Relaxed structures: Y4GaTeSe2

One point defect at a time was put into Y4GaTeSe2: Y vacancy (next to 1 Ga, 3 Se and 2 Te); Te vacancy; Ga-on-Te antisite. The perfect cell has 32 atoms. Its lattice was held, and the atoms relaxed.

A neutral Y vacancy (next to 1 Ga, 3 Se and 2 Te) in Y4GaTeSe2 (P2/m), 32-atom cell, relaxed in r2SCAN:
31
Lattice="4.871 0 6.9339 -7.2484 8.2621 0.019 -7.2484 -8.2621 0.019" pbc="T T T"
Se -10.885 -2.096 0.03
Se -3.633 -2.066 0.027
Se -10.885 2.096 0.03
Se -3.633 2.066 0.027
Y -9.611 -4.175 1.65
Y -9.598 0 1.591
Y -2.395 0 1.578
Y -9.611 4.175 1.65
Y -6.037 -6.209 1.677
Y -6.02 -2.063 1.652
Y -6.02 2.063 1.652
Y -6.037 6.209 1.677
Se -11.92 0 3.367
Se -4.821 -4.14 3.485
Te -8.433 -2.077 3.516
Te -1.166 -1.966 3.532
Se -4.833 0 3.477
Te -1.166 1.966 3.532
Te -8.433 2.077 3.516
Se -4.821 4.14 3.485
Y -3.644 -6.22 5.305
Y -3.625 -2.073 5.291
Y -3.625 2.073 5.291
Y -3.644 6.22 5.305
Y -0.01 -4.077 5.36
Y -7.249 0 5.392
Y -0.01 4.077 5.36
Ga -2.385 -4.126 6.948
Ga -2.376 0 6.926
Ga 4.861 0 6.922
Ga -2.385 4.126 6.948

A neutral Y vacancy (next to 1 Ga, 3 Se and 2 Te) in Y4GaTeSe2 (P2/m), 32-atom cell, relaxed in PBEsol:
31
Lattice="4.8349 0 6.87 -7.1614 8.0881 -0.0045 -7.1614 -8.0881 -0.0045" pbc="T T T"
Se -10.747 -2.051 0.003
Se -10.747 2.051 0.003
Y -9.472 0 1.525
Y -9.532 -4.105 1.62
Y -2.391 0 1.578
Y -9.532 4.105 1.62
Y -5.935 -6.077 1.663
Y -5.915 -2.041 1.66
Y -5.915 2.041 1.66
Y -5.935 6.077 1.663
Se -11.768 0 3.293
Se -4.754 -4.063 3.428
Te -8.332 -2.029 3.442
Se -4.765 0 3.423
Te -8.332 2.029 3.442
Se -4.754 4.063 3.428
Te -1.127 -1.895 3.519
Te -1.127 1.895 3.519
Y -3.609 -6.089 5.211
Y -3.601 -2.049 5.179
Y -3.601 2.049 5.179
Y -3.609 6.089 5.211
Y 0.043 -4.002 5.283
Y -7.104 0 5.29
Y 0.043 4.002 5.283
Ga -2.258 0 6.786
Ga -2.341 -4.043 6.864
Se 1.217 -1.981 6.86
Ga 4.828 0 6.859
Se 1.217 1.981 6.86
Ga -2.341 4.043 6.864

A neutral Te vacancy in Y4GaTeSe2 (P2/m), 32-atom cell, relaxed in r2SCAN:
{"group": "C2/m", "cell": {"a": 14.497, "b": 16.524, "c": 8.474, "beta": 124.94}, "sites": [["Ga", "8j", 0.2485, 0.3757, 0.9956], ["Se", "2a", 0, 0, 0], ["Se", "2b", 0, 0.5, 0], ["Se", "4g", 0, 0.2547, 0], ["Se", "8j", 0.2498, 0.1249, 0.5002], ["Te", "2c", 0, 0, 0.5], ["Te", "4h", 0, 0.2509, 0.5], ["Y", "4i", 0.2436, 0.5, 0.2336], ["Y", "4i", 0.2469, 0.5, 0.752], ["Y", "8j", 0.0074, 0.38, 0.7631], ["Y", "8j", 0.0098, 0.1261, 0.7752], ["Y", "8j", 0.2448, 0.2505, 0.2358]]}

A neutral Te vacancy in Y4GaTeSe2 (P2/m), 32-atom cell, relaxed in PBEsol:
{"group": "C2/m", "cell": {"a": 14.323, "b": 16.176, "c": 8.401, "beta": 125.17}, "sites": [["Ga", "8j", 0.2486, 0.3759, 0.9961], ["Se", "2a", 0, 0, 0], ["Se", "2b", 0, 0.5, 0], ["Se", "4g", 0, 0.2558, 0], ["Se", "8j", 0.2496, 0.1252, 0.4997], ["Te", "2c", 0, 0, 0.5], ["Te", "4h", 0, 0.2505, 0.5], ["Y", "4i", 0.2433, 0.5, 0.2394], ["Y", "4i", 0.2487, 0.5, 0.7492], ["Y", "8j", 0.0046, 0.3797, 0.7607], ["Y", "8j", 0.006, 0.1265, 0.7728], ["Y", "8j", 0.2447, 0.2503, 0.2407]]}

A neutral Ga-on-Te antisite in Y4GaTeSe2 (P2/m), 32-atom cell, relaxed in r2SCAN:
{"group": "C2/m", "cell": {"a": 14.497, "b": 16.524, "c": 8.474, "beta": 124.94}, "sites": [["Ga", "2d", 0, 0.5, 0.5], ["Ga", "8j", 0.2495, 0.3751, 0.9983], ["Se", "2a", 0, 0, 0], ["Se", "2b", 0, 0.5, 0], ["Se", "4g", 0, 0.2542, 0], ["Se", "8j", 0.2474, 0.126, 0.4997], ["Te", "2c", 0, 0, 0.5], ["Te", "4h", 0, 0.2486, 0.5], ["Y", "4i", 0.2444, 0.5, 0.2344], ["Y", "4i", 0.2446, 0.5, 0.7452], ["Y", "8j", 0.0038, 0.3817, 0.7512], ["Y", "8j", 0.0118, 0.1259, 0.7767], ["Y", "8j", 0.2442, 0.2511, 0.235]]}

A neutral Ga-on-Te antisite in Y4GaTeSe2 (P2/m), 32-atom cell, relaxed in PBEsol:
{"group": "C2/m", "cell": {"a": 14.323, "b": 16.176, "c": 8.401, "beta": 125.17}, "sites": [["Ga", "2d", 0, 0.5, 0.5], ["Ga", "8j", 0.2487, 0.3754, 0.9971], ["Se", "2a", 0, 0, 0], ["Se", "2b", 0, 0.5, 0], ["Se", "4g", 0, 0.2547, 0], ["Se", "8j", 0.2474, 0.1259, 0.4992], ["Te", "2c", 0, 0, 0.5], ["Te", "4h", 0, 0.2485, 0.5], ["Y", "4i", 0.244, 0.5, 0.2394], ["Y", "4i", 0.2478, 0.5, 0.745], ["Y", "8j", 0.0011, 0.3802, 0.7524], ["Y", "8j", 0.0082, 0.126, 0.7742], ["Y", "8j", 0.2443, 0.2507, 0.2398]]}
